Computed properties of Cs2CdSnBr2Cl4 (I4/mmm)

Cs2CdSnBr2Cl4 was built from Cs2PbSnBr6 (Fm-3m; itself made from CsPbBr3 by substitution) by replacing 66.7% of the Br by Cl in an ordered pattern, then replacing Pb by Cd.

VASP relaxed the cell in r2SCAN, with PBE PAW potentials (Cl, Br, Cd, Sn_d, Cs_sv), a 520 eV cutoff, Gaussian smearing of 0.02 eV. That geometry also served for the hybrid HSE06@PBE (GPAW). A copy was also relaxed with PBEsol (GPAW).

Computing times, on virtual CPUs of a shared Intel Xeon server
Method | k-points | One run
r2SCAN (VASP) | 4×4×4 | not given
PBEsol (GPAW) | 4×4×4 | 2.7 min on 2 CPUs
LAK (VASP) | 4×4×4 | not given
HSE06@PBE (GPAW) | 2×2×2 | 97 s on 2 CPUs
One run is the wall time to compute the 10-atom cell from scratch, at fixed geometry with those k-points, plus any analysis of its bands, orbitals and charges, which differs between methods.

The formation energy's elemental references include the Br2 molecule.

The crystal is tetragonal (I4/mmm). Its primitive cell in POSCAR format:
Cs2CdSnBr2Cl4
1.0
5.4217 0 5.4217
5.4217 0 -5.4217
-5.4217 5.6891 0
Cl Br Sn Cs Cd
4 2 1 2 1
Direct
0.243 0.243 0
0.243 0.757 0
0.757 0.757 0
0.757 0.243 0
0.2433 0.2433 0.4866
0.7567 0.7567 0.5134
0.5 0.5 0
0.75 0.25 0.5
0.25 0.75 0.5
0 0 0

Cd has 2 Br at 2.77 and 4 Cl at 2.63 Å; Sn has 2 Br at 2.92 and 4 Cl at 2.79 Å.

Property | r2SCAN | HSE06@PBE | PBEsol
Band gap (eV) | 1.86 | 2.24 | 1.33
Formation energy (eV/atom) | −1.638 | n/a | −1.475
Volume per atom (Å³) | 33.45 | n/a | 32.25
Harmonic-mean electron mass (m_e) | 0.300 | n/a | 0.285
Harmonic-mean hole mass (m_e) | 0.53 | n/a | 0.47

In r2SCAN the gap is indirect; the valence edge is mainly Br p, Sn s and Cl p; the conduction edge is mainly Sn p and Cd s.

At 0 K, local-orbital rev-vdW-DF2 in the program CP2K finds it unstable, with imaginary vibration at the zone centre (down to 38i cm⁻¹).